Relaxed structures: Cu2B2SSe3

In Cu2B2SSe3, a fraction x of the Se atoms was replaced by Te. Every composition used one cell of 8 atoms with 3 of these sites, and the atoms and the lattice relaxed.

Cu2B2SSe3 (C2), relaxed in optPBE-vdW (VASP):
{"group": "C2", "cell": {"a": 10.825, "b": 5.357, "c": 5.246, "beta": 117.9}, "sites": [["B", "4c", 0.1211, 0.4766, 0.3824], ["Cu", "4c", 0.1164, 0.9996, 0.8522], ["S", "2b", 0, 0.2922, 0.5], ["Se", "2a", 0, 0.6814, 0], ["Se", "4c", 0.2493, 0.2317, 0.2945]]}

Cu2B2SSe3 (C2), relaxed in LDA (CP2K):
{"group": "C2", "cell": {"a": 10.648, "b": 5.187, "c": 5.086, "beta": 117.62}, "sites": [["B", "4c", 0.1214, 0.4766, 0.3827], ["Cu", "4c", 0.1161, 0.9993, 0.8529], ["S", "2b", 0, 0.2868, 0.5], ["Se", "2a", 0, 0.6857, 0], ["Se", "4c", 0.2495, 0.2325, 0.2906]]}

Cu2B2STeSe2 (C2), relaxed in PBEsol (our DFT code):
{"group": "C2", "cell": {"a": 10.863, "b": 5.257, "c": 5.292, "beta": 116.91}, "sites": [["B", "4c", 0.1247, 0.4651, 0.3981], ["Cu", "4c", 0.1258, 0.0147, 0.8539], ["S", "2b", 0, 0.2775, 0.5], ["Se", "4c", 0.2498, 0.7296, 0.705], ["Te", "2a", 0, 0.6929, 0]]}

Cu2B2STeSe2 (C2), relaxed in optPBE-vdW (VASP):
{"group": "C2", "cell": {"a": 10.993, "b": 5.397, "c": 5.434, "beta": 117.09}, "sites": [["B", "4c", 0.1243, 0.4653, 0.3975], ["Cu", "4c", 0.1255, 0.0147, 0.8544], ["S", "2b", 0, 0.2817, 0.5], ["Se", "4c", 0.2498, 0.729, 0.701], ["Te", "2a", 0, 0.6896, 0]]}

Cu2B2STeSe2 (C2), relaxed in LDA (CP2K):
{"group": "C2", "cell": {"a": 10.82, "b": 5.235, "c": 5.267, "beta": 116.92}, "sites": [["B", "4c", 0.1246, 0.4646, 0.3986], ["Cu", "4c", 0.1263, 0.0156, 0.8536], ["S", "2b", 0, 0.2767, 0.5], ["Se", "4c", 0.2498, 0.7297, 0.7054], ["Te", "2a", 0, 0.6931, 0]]}

Cu2B2STe2Se (C2), relaxed in PBEsol (our DFT code):
{"group": "C2", "cell": {"a": 11.148, "b": 5.548, "c": 5.207, "beta": 117.16}, "sites": [["B", "4c", 0.1129, 0.4768, 0.3751], ["Cu", "4c", 0.0995, 0.9986, 0.8283], ["S", "2b", 0, 0.2965, 0.5], ["Se", "2a", 0, 0.6796, 0], ["Te", "4c", 0.2482, 0.2313, 0.2746]]}

Cu2B2STe3 (C2), relaxed in r2SCAN (our DFT code):
{"group": "C2", "cell": {"a": 11.453, "b": 5.601, "c": 5.438, "beta": 116.37}, "sites": [["B", "4c", 0.1161, 0.4645, 0.3928], ["Cu", "4c", 0.1115, 0.0134, 0.8374], ["S", "2b", 0, 0.2841, 0.5], ["Te", "2a", 0, 0.687, 0], ["Te", "4c", 0.2498, 0.2312, 0.2803]]}

Cu2B2STe3 (C2), relaxed in optPBE-vdW (VASP):
{"group": "C2", "cell": {"a": 11.519, "b": 5.703, "c": 5.519, "beta": 116.41}, "sites": [["B", "4c", 0.1157, 0.4642, 0.3934], ["Cu", "4c", 0.1117, 0.0142, 0.8379], ["S", "2b", 0, 0.2869, 0.5], ["Te", "2a", 0, 0.6838, 0], ["Te", "4c", 0.25, 0.2309, 0.2824]]}

Cu2B2STe3 (C2), relaxed in LDA (CP2K):
{"group": "C2", "cell": {"a": 11.331, "b": 5.534, "c": 5.362, "beta": 116.22}, "sites": [["B", "4c", 0.1161, 0.4638, 0.3939], ["Cu", "4c", 0.1095, 0.0149, 0.8337], ["S", "2b", 0, 0.2825, 0.5], ["Te", "2a", 0, 0.6877, 0], ["Te", "4c", 0.2498, 0.2309, 0.2788]]}
